Relaxed structures: MgLaSn

One point defect at a time was put into MgLaSn: Mg vacancy; Mg-on-Sn antisite; C interstitial. The perfect cell has 36 atoms. Its lattice was held, and the atoms relaxed.

MgLaSn (P63/mmc), relaxed in PBEsol:
{"group": "P6_3/mmc", "cell": {"a": 4.979, "c": 7.464}, "sites": [["La", "2a", 0, 0, 0], ["Mg", "2c", "1/3", "2/3", 0.25], ["Sn", "2d", "1/3", "2/3", 0.75]]}

MgLaSn (P63/mmc), relaxed in r2SCAN+D3(BJ):
{"group": "P6_3/mmc", "cell": {"a": 4.963, "c": 7.677}, "sites": [["La", "2a", 0, 0, 0], ["Mg", "2c", "1/3", "2/3", 0.25], ["Sn", "2d", "1/3", "2/3", 0.75]]}

A neutral Mg vacancy in MgLaSn (P63/mmc), 36-atom cell, relaxed in r2SCAN:
{"group": "P-62m", "cell": {"a": 8.624, "c": 15.585}, "sites": [["La", "6i", 0, 0.6648, 0.3747], ["La", "6i", 0, 0.6806, 0.1205], ["Mg", "1b", 0, 0, 0.5], ["Mg", "2c", "1/3", "2/3", 0], ["Mg", "2d", "1/3", "2/3", 0.5], ["Mg", "6i", 0, 0.3348, 0.2449], ["Sn", "2e", 0, 0, 0.2574], ["Sn", "3f", 0, 0.3347, 0], ["Sn", "3g", 0, 0.334, 0.5], ["Sn", "4h", "1/3", "2/3", 0.2472]]}

A neutral Mg vacancy in MgLaSn (P63/mmc), 36-atom cell, relaxed in PBEsol:
{"group": "P-62m", "cell": {"a": 8.624, "c": 14.927}, "sites": [["La", "6i", 0, 0.6652, 0.3749], ["La", "6i", 0, 0.6803, 0.1211], ["Mg", "1b", 0, 0, 0.5], ["Mg", "2c", "1/3", "2/3", 0], ["Mg", "2d", "1/3", "2/3", 0.5], ["Mg", "6i", 0, 0.3351, 0.2461], ["Sn", "2e", 0, 0, 0.259], ["Sn", "3f", 0, 0.3337, 0], ["Sn", "3g", 0, 0.334, 0.5], ["Sn", "4h", "1/3", "2/3", 0.2475]]}

A neutral Mg vacancy in MgLaSn (P63/mmc), 36-atom cell, relaxed in r2SCAN+D3(BJ):
{"group": "P-62m", "cell": {"a": 8.597, "c": 15.354}, "sites": [["La", "6i", 0, 0.3191, 0.3793], ["La", "6i", 0, 0.3351, 0.1252], ["Mg", "1a", 0, 0, 0], ["Mg", "2c", "1/3", "2/3", 0], ["Mg", "2d", "1/3", "2/3", 0.5], ["Mg", "6i", 0, 0.665, 0.2547], ["Sn", "2e", 0, 0, 0.2422], ["Sn", "3f", 0, 0.666, 0], ["Sn", "3g", 0, 0.6651, 0.5], ["Sn", "4h", "1/3", "2/3", 0.2528]]}

A neutral Mg-on-Sn antisite in MgLaSn (P63/mmc), 36-atom cell, relaxed in r2SCAN:
{"group": "P-62m", "cell": {"a": 8.624, "c": 15.585}, "sites": [["La", "6i", 0, 0.6662, 0.1243], ["La", "6i", 0, 0.67, 0.3746], ["Mg", "1a", 0, 0, 0], ["Mg", "2e", 0, 0, 0.2343], ["Mg", "3f", 0, 0.3328, 0], ["Mg", "3g", 0, 0.3347, 0.5], ["Mg", "4h", "1/3", "2/3", 0.2486], ["Sn", "1b", 0, 0, 0.5], ["Sn", "2c", "1/3", "2/3", 0], ["Sn", "2d", "1/3", "2/3", 0.5], ["Sn", "6i", 0, 0.3334, 0.251]]}

A neutral Mg-on-Sn antisite in MgLaSn (P63/mmc), 36-atom cell, relaxed in PBEsol:
{"group": "P-62m", "cell": {"a": 8.624, "c": 14.927}, "sites": [["La", "6i", 0, 0.6663, 0.1249], ["La", "6i", 0, 0.6697, 0.375], ["Mg", "1a", 0, 0, 0], ["Mg", "2e", 0, 0, 0.2392], ["Mg", "3f", 0, 0.3331, 0], ["Mg", "3g", 0, 0.3349, 0.5], ["Mg", "4h", "1/3", "2/3", 0.2495], ["Sn", "1b", 0, 0, 0.5], ["Sn", "2c", "1/3", "2/3", 0], ["Sn", "2d", "1/3", "2/3", 0.5], ["Sn", "6i", 0, 0.3337, 0.2512]]}

A neutral Mg-on-Sn antisite in MgLaSn (P63/mmc), 36-atom cell, relaxed in r2SCAN+D3(BJ):
{"group": "P-62m", "cell": {"a": 8.597, "c": 15.354}, "sites": [["La", "6i", 0, 0.3303, 0.1254], ["La", "6i", 0, 0.3332, 0.3756], ["Mg", "1b", 0, 0, 0.5], ["Mg", "2e", 0, 0, 0.2645], ["Mg", "3f", 0, 0.6653, 0], ["Mg", "3g", 0, 0.667, 0.5], ["Mg", "4h", "1/3", "2/3", 0.2517], ["Sn", "1a", 0, 0, 0], ["Sn", "2c", "1/3", "2/3", 0], ["Sn", "2d", "1/3", "2/3", 0.5], ["Sn", "6i", 0, 0.6665, 0.249]]}

A neutral C interstitial in MgLaSn (P63/mmc), 36-atom cell, relaxed in r2SCAN:
{"group": "C2/m", "cell": {"a": 8.624, "b": 14.937, "c": 15.585, "beta": 90.0}, "sites": [["C", "2a", 0, 0, 0], ["La", "2b", 0, 0.5, 0], ["La", "2d", 0, 0.5, 0.5], ["La", "4g", 0, 0.1639, 0], ["La", "4h", 0, 0.1665, 0.5], ["La", "4i", 0.0102, 0.5, 0.2503], ["La", "8j", 0.0003, 0.1677, 0.2527], ["Mg", "4i", 0.1544, 0, 0.8851], ["Mg", "4i", 0.1679, 0, 0.3743], ["Mg", "8j", 0.1648, 0.3329, 0.8725], ["Mg", "8j", 0.1681, 0.3333, 0.3771], ["Sn", "4i", 0.166, 0, 0.6199], ["Sn", "4i", 0.1711, 0, 0.139], ["Sn", "8j", 0.1649, 0.3336, 0.6237], ["Sn", "8j", 0.1691, 0.3346, 0.1272]]}

A neutral C interstitial in MgLaSn (P63/mmc), 36-atom cell, relaxed in PBEsol:
{"group": "C2/m", "cell": {"a": 8.624, "b": 14.936, "c": 14.927, "beta": 90.0}, "sites": [["C", "2a", 0, 0, 0], ["La", "2b", 0, 0.5, 0], ["La", "2d", 0, 0.5, 0.5], ["La", "4g", 0, 0.1633, 0], ["La", "4h", 0, 0.1664, 0.5], ["La", "4i", 0.0074, 0.5, 0.2497], ["La", "8j", 0.0007, 0.1679, 0.252], ["Mg", "4i", 0.1582, 0, 0.8813], ["Mg", "4i", 0.1675, 0, 0.3756], ["Mg", "8j", 0.1653, 0.3327, 0.8755], ["Mg", "8j", 0.1679, 0.3332, 0.3763], ["Sn", "4i", 0.1664, 0, 0.6209], ["Sn", "4i", 0.1695, 0, 0.1381], ["Sn", "8j", 0.1653, 0.3337, 0.6239], ["Sn", "8j", 0.1679, 0.3343, 0.1268]]}

A neutral C interstitial in MgLaSn (P63/mmc), 36-atom cell, relaxed in r2SCAN+D3(BJ):
{"group": "C2/m", "cell": {"a": 8.597, "b": 14.89, "c": 15.354, "beta": 90.0}, "sites": [["C", "2c", 0, 0, 0.5], ["La", "2b", 0, 0.5, 0], ["La", "2d", 0, 0.5, 0.5], ["La", "4g", 0, 0.1664, 0], ["La", "4h", 0, 0.1641, 0.5], ["La", "4i", 0.0096, 0.5, 0.7501], ["La", "8j", 0.0003, 0.1678, 0.7525], ["Mg", "4i", 0.1554, 0, 0.3839], ["Mg", "4i", 0.1678, 0, 0.8744], ["Mg", "8j", 0.165, 0.3329, 0.3733], ["Mg", "8j", 0.168, 0.3332, 0.877], ["Sn", "4i", 0.1661, 0, 0.1202], ["Sn", "4i", 0.1708, 0, 0.6389], ["Sn", "8j", 0.1651, 0.3336, 0.1238], ["Sn", "8j", 0.1687, 0.3345, 0.627]]}
